Relaxed structures: Zn2SnGeO6

A uniaxial stress strained Zn2SnGeO6 along [0001]. Positive strain is tensile. The atoms and the rest of the lattice relaxed, so that the only stress is the imposed one.

Zn2SnGeO6 (R3), -1% uniaxial strain along [0001], relaxed in LDA (VASP):
{"group": "R3", "cell": {"a": 5.131, "c": 13.546}, "sites": [["Ge", "3a", 0, 0, 0.8474], ["O", "9b", 0.0342, 0.3351, 0.9142], ["O", "9b", 0.0452, 0.6684, 0.4206], ["Sn", "3a", 0, 0, 0.1491], ["Zn", "3a", 0, 0, 0.3667], ["Zn", "3a", 0, 0, 0.6325]]}

Zn2SnGeO6 (R3), +1% uniaxial strain along [0001], relaxed in LDA (VASP):
{"group": "R3", "cell": {"a": 5.109, "c": 13.82}, "sites": [["Ge", "3a", 0, 0, 0.1532], ["O", "9b", 0.0015, 0.7113, 0.2457], ["O", "9b", 0.0015, 0.3669, 0.4199], ["Sn", "3a", 0, 0, 0.8498], ["Zn", "3a", 0, 0, 0.3659], ["Zn", "3a", 0, 0, 0.6343]]}

Zn2SnGeO6 (R3), +2% uniaxial strain along [0001], relaxed in LDA (VASP):
{"group": "R3", "cell": {"a": 5.099, "c": 13.956}, "sites": [["Ge", "3a", 0, 0, 0.1535], ["O", "9b", 0.0013, 0.7109, 0.2455], ["O", "9b", 0.0013, 0.3665, 0.4203], ["Sn", "3a", 0, 0, 0.8493], ["Zn", "3a", 0, 0, 0.3653], ["Zn", "3a", 0, 0, 0.6346]]}

Zn2SnGeO6 (R3), +2% uniaxial strain along [0001], other dimensions held, relaxed in LDA (VASP):
{"group": "R3", "cell": {"a": 5.12, "c": 13.956}, "sites": [["Ge", "3a", 0, 0, 0.8464], ["O", "9b", 0.0329, 0.3344, 0.9128], ["O", "9b", 0.044, 0.6672, 0.4211], ["Sn", "3a", 0, 0, 0.1509], ["Zn", "3a", 0, 0, 0.3665], ["Zn", "3a", 0, 0, 0.6344]]}
